Crystal record: HfNbGe2 (Pmmm)

HfNbGe2 was modelled from HfTiGe2 (Pmm2; itself made from TiSi by substitution) by replacing Ti by Nb.

The geometry is from PBEsol (VASP, 500 eV cutoff) under symmetry constraints. Values from the machine-learned potential MACE-MPA-0 follow a separate relaxation.

Computing times, on virtual CPUs of a shared server
Method | k-points | One run
PBEsol (VASP) | 10×5×8 | 2.1 min on 4 CPUs
MACE-MPA-0 | n/a | under 1 s on 1 CPU
One run is the wall time to compute the 8-atom cell from scratch, at fixed geometry with those k-points, plus any analysis of its bands, orbitals and charges, which differs between methods.

A machine-learned potential finds that this structure, once disturbed, distorts and gains at least 12 meV per atom. The density of states is a broadened average over interpolated bands, and can be 20% or more from the value at the Fermi level itself.

Formation energy (eV/atom): PBEsol gives −0.406, MACE-MPA-0 gives −0.327
Volume per atom (Å³): PBEsol gives 17.25, MACE-MPA-0 gives 17.78
Bulk modulus (GPa): MACE-MPA-0 gives 143
Density of states within 0.4 eV of E_F (states/eV per atom): PBEsol gives 0.52

It has no band gap in PBEsol, and the states at the Fermi level are mainly Nb d and Hf d.

At 0 K, MACE-MPA-0 finds it unstable, with imaginary vibration at the zone centre (down to 58i cm⁻¹).

Orthorhombic, Pmmm (No. 47), with a = 3.727 Å, b = 3.840 Å, c = 4.821 Å
Nb 1d (1/2, 0, 1/2)
Ge 1g (0, 1/2, 1/2), 1f (1/2, 1/2, 0)
Hf 1a (0, 0, 0)